Mn3FeNi2Ge2 (Fmmm)

Mn3FeNi2Ge2 was built from Mn2NiGe (P4/mmm) by replacing 25% of the Mn by Fe in an ordered pattern.

The geometry is from r2SCAN (500 eV cutoff) under symmetry constraints. Values from PBEsol and the machine-learned potential MACE-MPA-0 follow a separate relaxation.

Computing times, on virtual CPUs of a shared AMD EPYC server
Method | k-points | One run
r2SCAN | 9×9×9 | 2.8 min on 2 CPUs
PBEsol | 9×9×9 | 1.9 min on 1 CPU
MACE-MPA-0 | n/a | under 1 s on 1 CPU
PBEsol+DMFT (w2dynamics) | 8×8×8 | not given
One run is the wall time to compute the 8-atom cell from scratch, at fixed geometry with those k-points, plus any analysis of its bands, orbitals and charges, which differs between methods. DMFT's k-points and times are for primitive cells, which can have fewer atoms, and one run covers its bands and all the iterations of its loop.

r2SCAN tends to overstate a metal's moments. The formation energy's elemental references include antiferromagnetic fcc Mn. The density of states is a broadened average over interpolated bands, and can be 20% or more from the value at the Fermi level itself. Bulk Mn3FeNi2Ge2 was computed with parallel spins. At its relaxed geometry under PBEsol, the lower of two antiparallel starts ends about 40 meV per magnetic atom higher, and no other order was tried. That test may not hold for r2SCAN, which finds much larger moments.

Property | r2SCAN | PBEsol | MACE-MPA-0
Formation energy (eV/atom) | −0.176 | −0.163 | −0.139
Spin moment per atom (μB) | 1.50 | 1.20 | n/a
Volume per atom (Å³) | 12.32 | 11.65 | 12.36
Bulk modulus (GPa) | n/a | 180 | 129
Density of states within 0.4 eV of E_F (states/eV per atom) | 0.64 | 0.83 | n/a
Shear modulus (GPa) | n/a | 80 | 66
Debye temperature from elasticity (K) | n/a | 448 | 408

It has no band gap in r2SCAN, and the states at the Fermi level are mainly Mn d and Ni d. Dynamical mean-field theory (PBEsol+DMFT in w2dynamics; U = 6.6 eV and J = 0.82 eV on Fe d; U = 6 eV and J = 0.76 eV on Mn d; U = 8.5 eV and J = 0.93 eV on Ni d) describes the paramagnet at 600 K. Such results depend on U and J. The paramagnet is a bad metal, in which d electrons of Mn scatter too strongly to form quasiparticles, so it has no mass enhancement. It has unscreened d moments of up to 3.0 μB.

At 0 K, r2SCAN finds no imaginary vibration at the zone centre.

Orthorhombic, Fmmm (No. 69), with a = 7.200 Å, b = 7.347 Å, c = 7.452 Å
Fe 4b (0, 0, 1/2)
Mn 4a (0, 0, 0), 8e (1/4, 1/4, 0)
Ni 8c (0, 1/4, 1/4)
Ge 8d (1/4, 0, 1/4)